Au2Ga2SeTe3 (Fmm2)

This crystal was built from In2Ga2SeTe3 (Fmm2; itself made from InGaTe2 by substitution) by replacing In by Au.

PBE: plane-wave DFT (VASP), gave the structure
PET-OMat-S: machine-learned potential, relaxed for itself
r2SCAN: meta-GGA DFT (GPAW), at the PBE geometry

Computing times, on virtual CPUs of a shared server
Method | k-points | One run
PBE (VASP) | 5×5×5 | not given
r2SCAN (GPAW) | 5×5×5 | 18 min on 6 CPUs
PET-OMat-S | n/a | under 1 s on 1 CPU
One run is the wall time to compute the 8-atom cell from scratch, at fixed geometry with those k-points, plus any analysis of its bands, orbitals and charges, which differs between methods.

An atom moved by 2.3 Å as the cell relaxed, so its bonds may not be those that it was built with. The cell's proportions changed by 37% as it relaxed. A machine-learned potential finds that this structure, once disturbed, distorts and gains at least 132 meV per atom. Spin-orbit coupling is left out of the properties listed below, though the crystal holds Te.

The crystal is orthorhombic, Fmm2 (No. 42), with a = 6.407 Å, b = 15.678 Å, c = 13.841 Å. Its sites are Ga 8d (0.230, 0, 0.0753); Se 4a (0, 0, 0.9382); Au 8b (1/4, 1/4, 0.0776); Te 8c (0, 0.3704, 0.0134), 4a (0, 0, 0.2292). Ga has 1 Se at 2.40 and 3 Te at 2.59 to 2.80 Å.

At 0 K, PET-OMat-S finds it unstable, with imaginary vibration at the zone centre (down to 42i cm⁻¹).

Band gap (eV): PBE gives 0.08, r2SCAN gives 0.28
Formation energy (eV/atom): PBE gives −0.031, PET-OMat-S gives −0.049
Volume per atom (Å³): PBE gives 43.45, PET-OMat-S gives 44.54